Relaxed structures: Hf4Co7Ge6

In Hf4Co7Ge6, one Co atom in 14 (6-fold site) was replaced by V, Nb or W. All runs used one cell of 34 atoms, in which the atoms and the lattice relaxed.

V substituting for Co (6-fold site) in Hf4Co7Ge6 (Im-3m), 1 in 14, relaxed in r2SCAN:
{"group": "Pm-3m", "cell": {"a": 7.804}, "sites": [["Co", "1b", 0.5, 0.5, 0.5], ["Co", "12h", 0, 0.2508, 0.5], ["Ge", "6e", 0, 0, 0.3231], ["Ge", "6f", 0.1819, 0.5, 0.5], ["Hf", "8g", 0.246, 0.246, 0.246], ["V", "1a", 0, 0, 0]]}

V substituting for Co (6-fold site) in Hf4Co7Ge6 (Im-3m), 1 in 14, relaxed in PBEsol:
{"group": "Pm-3m", "cell": {"a": 7.77}, "sites": [["Co", "1b", 0.5, 0.5, 0.5], ["Co", "12h", 0, 0.2508, 0.5], ["Ge", "6e", 0, 0, 0.3222], ["Ge", "6f", 0.1828, 0.5, 0.5], ["Hf", "8g", 0.2462, 0.2462, 0.2462], ["V", "1a", 0, 0, 0]]}

V substituting for Co (6-fold site) in Hf4Co7Ge6 (Im-3m), 1 in 14, relaxed in r2SCAN+rVV10:
{"group": "Pm-3m", "cell": {"a": 7.78}, "sites": [["Co", "1b", 0.5, 0.5, 0.5], ["Co", "12h", 0, 0.2508, 0.5], ["Ge", "6e", 0, 0, 0.3228], ["Ge", "6f", 0.1822, 0.5, 0.5], ["Hf", "8g", 0.2461, 0.2461, 0.2461], ["V", "1a", 0, 0, 0]]}

V substituting for Co (6-fold site) in Hf4Co7Ge6 (Im-3m), 1 in 14, relaxed in HSE06:
{"group": "Pm-3m", "cell": {"a": 7.787}, "sites": [["Co", "1b", 0.5, 0.5, 0.5], ["Co", "12h", 0, 0.2506, 0.5], ["Ge", "6e", 0, 0, 0.3239], ["Ge", "6f", 0.1812, 0.5, 0.5], ["Hf", "8g", 0.2459, 0.2459, 0.2459], ["V", "1a", 0, 0, 0]]}

V substituting for Co (6-fold site) in Hf4Co7Ge6 (Im-3m), 1 in 14, relaxed in HSEsol:
{"group": "Pm-3m", "cell": {"a": 7.721}, "sites": [["Co", "1b", 0.5, 0.5, 0.5], ["Co", "12h", 0, 0.2506, 0.5], ["Ge", "6e", 0, 0, 0.3238], ["Ge", "6f", 0.1814, 0.5, 0.5], ["Hf", "8g", 0.2461, 0.2461, 0.2461], ["V", "1a", 0, 0, 0]]}

Nb substituting for Co (6-fold site) in Hf4Co7Ge6 (Im-3m), 1 in 14, relaxed in r2SCAN:
{"group": "Pm-3m", "cell": {"a": 7.839}, "sites": [["Co", "1b", 0.5, 0.5, 0.5], ["Co", "12h", 0, 0.2523, 0.5], ["Ge", "6e", 0, 0, 0.33], ["Ge", "6f", 0.1823, 0.5, 0.5], ["Hf", "8g", 0.2451, 0.2451, 0.2451], ["Nb", "1a", 0, 0, 0]]}

Nb substituting for Co (6-fold site) in Hf4Co7Ge6 (Im-3m), 1 in 14, relaxed in PBEsol:
{"group": "Pm-3m", "cell": {"a": 7.805}, "sites": [["Co", "1b", 0.5, 0.5, 0.5], ["Co", "12h", 0, 0.2523, 0.5], ["Ge", "6e", 0, 0, 0.3293], ["Ge", "6f", 0.1833, 0.5, 0.5], ["Hf", "8g", 0.2452, 0.2452, 0.2452], ["Nb", "1a", 0, 0, 0]]}

Nb substituting for Co (6-fold site) in Hf4Co7Ge6 (Im-3m), 1 in 14, relaxed in r2SCAN+rVV10:
{"group": "Pm-3m", "cell": {"a": 7.816}, "sites": [["Co", "1b", 0.5, 0.5, 0.5], ["Co", "12h", 0, 0.2523, 0.5], ["Ge", "6e", 0, 0, 0.3298], ["Ge", "6f", 0.1826, 0.5, 0.5], ["Hf", "8g", 0.2451, 0.2451, 0.2451], ["Nb", "1a", 0, 0, 0]]}

Nb substituting for Co (6-fold site) in Hf4Co7Ge6 (Im-3m), 1 in 14, relaxed in HSE06:
{"group": "Pm-3m", "cell": {"a": 7.823}, "sites": [["Co", "1b", 0.5, 0.5, 0.5], ["Co", "12h", 0, 0.2521, 0.5], ["Ge", "6e", 0, 0, 0.3308], ["Ge", "6f", 0.1814, 0.5, 0.5], ["Hf", "8g", 0.245, 0.245, 0.245], ["Nb", "1a", 0, 0, 0]]}

Nb substituting for Co (6-fold site) in Hf4Co7Ge6 (Im-3m), 1 in 14, relaxed in HSEsol:
{"group": "Pm-3m", "cell": {"a": 7.758}, "sites": [["Co", "1b", 0.5, 0.5, 0.5], ["Co", "12h", 0, 0.2521, 0.5], ["Ge", "6e", 0, 0, 0.3309], ["Ge", "6f", 0.1815, 0.5, 0.5], ["Hf", "8g", 0.2453, 0.2453, 0.2453], ["Nb", "1a", 0, 0, 0]]}

W substituting for Co (6-fold site) in Hf4Co7Ge6 (Im-3m), 1 in 14, relaxed in r2SCAN:
{"group": "Pm-3m", "cell": {"a": 7.818}, "sites": [["Co", "1b", 0.5, 0.5, 0.5], ["Co", "12h", 0, 0.2523, 0.5], ["Ge", "6e", 0, 0, 0.328], ["Ge", "6f", 0.1832, 0.5, 0.5], ["Hf", "8g", 0.2438, 0.2438, 0.2438], ["W", "1a", 0, 0, 0]]}

W substituting for Co (6-fold site) in Hf4Co7Ge6 (Im-3m), 1 in 14, relaxed in PBEsol:
{"group": "Pm-3m", "cell": {"a": 7.786}, "sites": [["Co", "1b", 0.5, 0.5, 0.5], ["Co", "12h", 0, 0.2523, 0.5], ["Ge", "6e", 0, 0, 0.3274], ["Ge", "6f", 0.1841, 0.5, 0.5], ["Hf", "8g", 0.2442, 0.2442, 0.2442], ["W", "1a", 0, 0, 0]]}

W substituting for Co (6-fold site) in Hf4Co7Ge6 (Im-3m), 1 in 14, relaxed in r2SCAN+rVV10:
{"group": "Pm-3m", "cell": {"a": 7.794}, "sites": [["Co", "1b", 0.5, 0.5, 0.5], ["Co", "12h", 0, 0.2524, 0.5], ["Ge", "6e", 0, 0, 0.3278], ["Ge", "6f", 0.1836, 0.5, 0.5], ["Hf", "8g", 0.2439, 0.2439, 0.2439], ["W", "1a", 0, 0, 0]]}

W substituting for Co (6-fold site) in Hf4Co7Ge6 (Im-3m), 1 in 14, relaxed in HSE06:
{"group": "Pm-3m", "cell": {"a": 7.803}, "sites": [["Co", "1b", 0.5, 0.5, 0.5], ["Co", "12h", 0, 0.2526, 0.5], ["Ge", "6e", 0, 0, 0.3293], ["Ge", "6f", 0.1827, 0.5, 0.5], ["Hf", "8g", 0.2429, 0.2429, 0.2429], ["W", "1a", 0, 0, 0]]}

W substituting for Co (6-fold site) in Hf4Co7Ge6 (Im-3m), 1 in 14, relaxed in HSEsol:
{"group": "Pm-3m", "cell": {"a": 7.738}, "sites": [["Co", "1b", 0.5, 0.5, 0.5], ["Co", "12h", 0, 0.2526, 0.5], ["Ge", "6e", 0, 0, 0.3294], ["Ge", "6f", 0.1828, 0.5, 0.5], ["Hf", "8g", 0.2433, 0.2433, 0.2433], ["W", "1a", 0, 0, 0]]}
